Relaxed structures: Sc2InN3

One point defect at a time was put into Sc2InN3: N vacancy (site 2 of 4); Sc-on-In antisite. The perfect cell has 36 atoms. Its lattice was held, and the atoms relaxed.

A neutral N vacancy (site 2 of 4) in Sc2InN3 (P-3m1), 36-atom cell, relaxed in PBE (Quantum ESPRESSO):
{"group": "P-31m", "cell": {"a": 5.612, "c": 15.794}, "sites": [["In", "6k", 0, 0.3335, 0.0899], ["N", "1b", 0, 0, 0.5], ["N", "2c", "1/3", "2/3", 0], ["N", "2d", "1/3", "2/3", 0.5], ["N", "6k", 0, 0.3338, 0.8267], ["N", "6k", 0, 0.3339, 0.335], ["Sc", "2e", 0, 0, 0.2574], ["Sc", "4h", "1/3", "2/3", 0.2568], ["Sc", "6k", 0, 0.333, 0.5807]]}

A neutral Sc-on-In antisite in Sc2InN3 (P-3m1), 36-atom cell, relaxed in PBE (Quantum ESPRESSO):
{"group": "P31m", "cell": {"a": 5.612, "c": 15.794}, "sites": [["In", "2b", "1/3", "2/3", 0.0875], ["In", "3c", 0, 0.3349, 0.9137], ["N", "1a", 0, 0, 0.3364], ["N", "1a", 0, 0, 0.8255], ["N", "2b", "1/3", "2/3", 0.3352], ["N", "2b", "1/3", "2/3", 0.8255], ["N", "3c", 0, 0.3221, 0.1733], ["N", "3c", 0, 0.3333, 0.664], ["N", "3c", 0, 0.6665, 0.4998], ["N", "3c", 0, 0.6695, 0.001], ["Sc", "1a", 0, 0, 0.0857], ["Sc", "1a", 0, 0, 0.5822], ["Sc", "2b", "1/3", "2/3", 0.5821], ["Sc", "3c", 0, 0.3331, 0.418], ["Sc", "3c", 0, 0.6669, 0.7467], ["Sc", "3c", 0, 0.6675, 0.2535]]}
